Crystal record: CsAg2RhCl6 (R-3)

The starting structure is a calculated one from the Alexandria database (agm004961371).

r2SCAN: meta-GGA DFT (our DFT code), gave the structure
HSE06: hybrid DFT (VASP), at the r2SCAN geometry
PBEsol: plane-wave DFT (our DFT code), relaxed for itself
MACE-MPA-0: machine-learned potential, relaxed for itself

Computing times, on virtual CPUs of a shared AMD EPYC server
Method | k-points | One run
r2SCAN (our DFT code) | 5×5×5 | 74 s on 1 CPU
PBEsol (our DFT code) | 5×5×5 | 33 s on 1 CPU
revTPSS (VASP) | 5×5×5 | not given
HSE06 (VASP) | 3×3×3 | not given
DD-RSH-CAM (VASP) | 3×3×3 | not given
MACE-MPA-0 | n/a | under 1 s on 1 CPU
PBEsol+DMFT (w2dynamics) | 6×6×6 | not given
One run is the wall time to compute the 10-atom cell from scratch, at fixed geometry with those k-points, plus any analysis of its bands, orbitals and charges, which differs between methods. One run of DD-RSH-CAM (VASP) leaves out the run for its permittivity. DMFT's k-points and times are for primitive cells, which can have fewer atoms, and one run covers its bands and all the iterations of its loop.

{"space_group": "R-3 (No. 148, hexagonal axes)", "abc_angstrom": [6.704, 6.704, 23.589], "angles": [90, 90, 120], "sites": [["Cl", "18f", 0.0445, 0.3818, 0.2243], ["Rh", "3b", 0, 0, 0.5], ["Ag", "6c", 0, 0, 0.1734], ["Cs", "3a", 0, 0, 0]]}

Rh has 6 Cl at 2.35 Å.

At 0 K, r2SCAN finds no imaginary vibration at the zone centre.

Property | Method and value
Band gap (eV) | r2SCAN gives 1.87, HSE06 gives 3.14, PBEsol gives 1.57
Formation energy (eV/atom) | r2SCAN gives −1.075, PBEsol gives −0.888, MACE-MPA-0 gives −0.965
Volume per atom (Å³) | r2SCAN gives 30.60, PBEsol gives 29.30, MACE-MPA-0 gives 32.31
Mean static permittivity | r2SCAN gives 5.8, PBEsol gives 6.4
Bulk modulus (GPa) | PBEsol gives 18, MACE-MPA-0 gives 17
Harmonic-mean electron mass (m_e) | r2SCAN gives 3.137, PBEsol gives 2.519
Long-wavelength refractive index | r2SCAN gives 1.78, PBEsol gives 1.89

In r2SCAN the gap is nearly direct; the valence edge is mainly Cl p and Ag d; the conduction edge is mainly Rh d and Cl p. The hybrid DD-RSH-CAM in the program VASP disagrees on the band gap, giving 5.33 eV. Dynamical mean-field theory (PBEsol+DMFT in w2dynamics; U = 4.5 eV and J = 0.67 eV on Rh d; a static U of 4 eV on Cl p) describes the paramagnet at 600 K. Such results depend on U and J, and a gap is typically 0.6 eV off. The paramagnet is an insulator, whose states are 4% Rh d just below the gap and 44% just above. It has a gap of about 0.9 eV and no large unscreened d moment.